Relaxed structures: InGaP2

In InGaP2, one In atom in 9 (site 3 of 3) was replaced by Zn, Cd or Pb. All runs used one cell of 36 atoms, in which the atoms and the lattice relaxed.

InGaP2 (P3m1), relaxed in PBE (Quantum ESPRESSO):
{"group": "P3m1", "cell": {"a": 4.056, "c": 19.942}, "sites": [["Ga", "1a", 0, 0, 0.997], ["Ga", "1b", "1/3", "2/3", 0.3303], ["Ga", "1b", "1/3", "2/3", 0.8401], ["In", "1a", 0, 0, 0.4972], ["In", "1c", "2/3", "1/3", 0.164], ["In", "1c", "2/3", "1/3", 0.6737], ["P", "1a", 0, 0, 0.1162], ["P", "1a", 0, 0, 0.6257], ["P", "1b", "1/3", "2/3", 0.4496], ["P", "1b", "1/3", "2/3", 0.96], ["P", "1c", "2/3", "1/3", 0.2932], ["P", "1c", "2/3", "1/3", 0.803]]}

Zn substituting for In (site 3 of 3) in InGaP2 (P3m1), 1 in 9, relaxed in PBE (Quantum ESPRESSO):
{"group": "P31m", "cell": {"a": 6.985, "c": 19.83}, "sites": [["Ga", "3c", 0, 0.3334, 0.0049], ["Ga", "3c", 0, 0.6662, 0.6683], ["Ga", "3c", 0, 0.6713, 0.1631], ["In", "1a", 0, 0, 0.8359], ["In", "2b", "1/3", "2/3", 0.3284], ["In", "2b", "1/3", "2/3", 0.836], ["In", "3c", 0, 0.3319, 0.4987], ["P", "1a", 0, 0, 0.2039], ["P", "1a", 0, 0, 0.7058], ["P", "2b", "1/3", "2/3", 0.1982], ["P", "2b", "1/3", "2/3", 0.7062], ["P", "3c", 0, 0.3135, 0.3706], ["P", "3c", 0, 0.3334, 0.8845], ["P", "3c", 0, 0.6655, 0.5486], ["P", "3c", 0, 0.6672, 0.0418], ["Zn", "1a", 0, 0, 0.3251]]}

Cd substituting for In (site 3 of 3) in InGaP2 (P3m1), 1 in 9, spin-polarized, relaxed in PBE (Quantum ESPRESSO):
{"group": "P31m", "cell": {"a": 7.011, "c": 19.957}, "sites": [["Cd", "1a", 0, 0, 0.6765], ["Ga", "3c", 0, 0.3313, 0.8397], ["Ga", "3c", 0, 0.3332, 0.3303], ["Ga", "3c", 0, 0.6671, 0.9966], ["In", "1a", 0, 0, 0.164], ["In", "2b", "1/3", "2/3", 0.1639], ["In", "2b", "1/3", "2/3", 0.6726], ["In", "3c", 0, 0.6653, 0.4982], ["P", "1a", 0, 0, 0.2931], ["P", "1a", 0, 0, 0.8041], ["P", "2b", "1/3", "2/3", 0.2931], ["P", "2b", "1/3", "2/3", 0.8026], ["P", "3c", 0, 0.3323, 0.4493], ["P", "3c", 0, 0.3341, 0.9601], ["P", "3c", 0, 0.6668, 0.1162], ["P", "3c", 0, 0.6695, 0.6255]]}

Pb substituting for In (site 3 of 3) in InGaP2 (P3m1), 1 in 9, relaxed in PBE (Quantum ESPRESSO):
{"group": "P31m", "cell": {"a": 7.068, "c": 20.005}, "sites": [["Ga", "3c", 0, 0.333, 0.3283], ["Ga", "3c", 0, 0.3361, 0.8421], ["Ga", "3c", 0, 0.667, 0.9975], ["In", "1a", 0, 0, 0.1634], ["In", "2b", "1/3", "2/3", 0.1634], ["In", "2b", "1/3", "2/3", 0.676], ["In", "3c", 0, 0.665, 0.4945], ["P", "1a", 0, 0, 0.2924], ["P", "1a", 0, 0, 0.8101], ["P", "2b", "1/3", "2/3", 0.2926], ["P", "2b", "1/3", "2/3", 0.8046], ["P", "3c", 0, 0.3319, 0.4482], ["P", "3c", 0, 0.3339, 0.9615], ["P", "3c", 0, 0.6536, 0.6235], ["P", "3c", 0, 0.6668, 0.1165], ["Pb", "1a", 0, 0, 0.6746]]}
